In3Ga2PSb4 (Imm2)

The starting structure is that of InSb (F-43m), with 1/5 of the Sb replaced by P and 2/5 of the In replaced by Ga in one ordered arrangement.

The geometry is from r2SCAN (our DFT code, 500 eV cutoff) under symmetry constraints. Values from PBEsol (our DFT code) follow a separate relaxation.

Computing times, on virtual CPUs of a shared AMD EPYC server
Method | k-points | One run
r2SCAN (our DFT code) | 8×8×8 | 3 min on 4 CPUs
r2SCAN (VASP) | 8×8×8 | not given
PBEsol (our DFT code) | 8×8×8 | 2.5 min on 2 CPUs
HSE06 (our DFT code) | 8×8×8 | 5.1 min on 16 CPUs
One run is the wall time to compute the 10-atom cell from scratch, at fixed geometry with those k-points, plus any analysis of its bands, orbitals and charges, which differs between methods.

The formation energy's elemental references include orthorhombic P. The hardness isn't simulated, but is estimated as 0.151 times the shear modulus, by Teter's empirical rule. In tests on known covalent crystals, that was typically within 20% of the measured hardness, and at times 50% off. It leaves out the hardening of real samples by alloying, dopants and other defects.

The crystal is orthorhombic (Imm2). Its primitive cell in JSON:
{"lattice_angstrom": [[0.0, -4.4097, 0.0], [-4.4228, 0.0, 0.0], [2.2114, 2.2048, -15.6981]], "species": ["P", "Ga", "Ga", "In", "In", "In", "Sb", "Sb", "Sb", "Sb"], "fractional": [[0.258, 0.758, 0.516], [0.3919, 0.3919, 0.7839], [0.7965, 0.7965, 0.5929], [0.9948, 0.9948, 0.9896], [0.2133, 0.2133, 0.4266], [0.6042, 0.6042, 0.2083], [0.844, 0.344, 0.688], [0.6585, 0.1585, 0.317], [0.0493, 0.5493, 0.0985], [0.4396, 0.9396, 0.8793]]}

At 0 K, PBEsol finds no imaginary vibration at the zone centre.

Property | Method and value
Formation energy (eV/atom) | r2SCAN gives −0.223, PBEsol gives −0.083
Volume per atom (Å³) | r2SCAN gives 30.62, PBEsol gives 30.17
Bulk modulus (GPa) | PBEsol gives 50
Vickers hardness estimate (GPa) | PBEsol gives 3.8

It has no band gap in r2SCAN.